Relaxed structures: NpTe

In NpTe, one Te atom in 16 was replaced by Br or I. All runs used one cell of 32 atoms, in which the atoms and the lattice relaxed.

Br substituting for Te in NpTe (Fm-3m), 1 in 16, spin-polarized, relaxed in PBEsol:
{"group": "Im-3m", "cell": {"a": 12.158}, "sites": [["Br", "2a", 0, 0, 0], ["Np", "8c", 0.25, 0.25, 0.25], ["Np", "12d", 0, 0.25, 0.5], ["Np", "12e", 0, 0, 0.2446], ["Te", "6b", 0, 0, 0.5], ["Te", "24h", 0, 0.25, 0.25]]}

I substituting for Te in NpTe (Fm-3m), 1 in 16, spin-polarized, relaxed in PBEsol:
{"group": "Im-3m", "cell": {"a": 12.194}, "sites": [["I", "2a", 0, 0, 0], ["Np", "8c", 0.25, 0.25, 0.25], ["Np", "12d", 0, 0.25, 0.5], ["Np", "12e", 0, 0, 0.2512], ["Te", "6b", 0, 0, 0.5], ["Te", "24h", 0, 0.2499, 0.2499]]}
